Relaxed structures: SiO2

Shear strain was applied to SiO2 between [001] and [110]. The strain is the decrease of the right angle between them, in hundredths of a radian. Only the atoms relaxed in the strained cells.

SiO2 (P41212), relaxed in rMS-RPBEl (VASP):
{"group": "P4_12_12", "cell": {"a": 5.136, "c": 7.196}, "sites": [["O", "8b", 0.0787, 0.7563, 0.4165], ["Si", "4a", 0.213, 0.213, 0]]}

SiO2 (P41212), relaxed in rSCAN (VASP):
{"group": "P4_12_12", "cell": {"a": 4.982, "c": 6.924}, "sites": [["O", "8b", 0.1073, 0.7614, 0.4302], ["Si", "4a", 0.1983, 0.1983, 0]]}
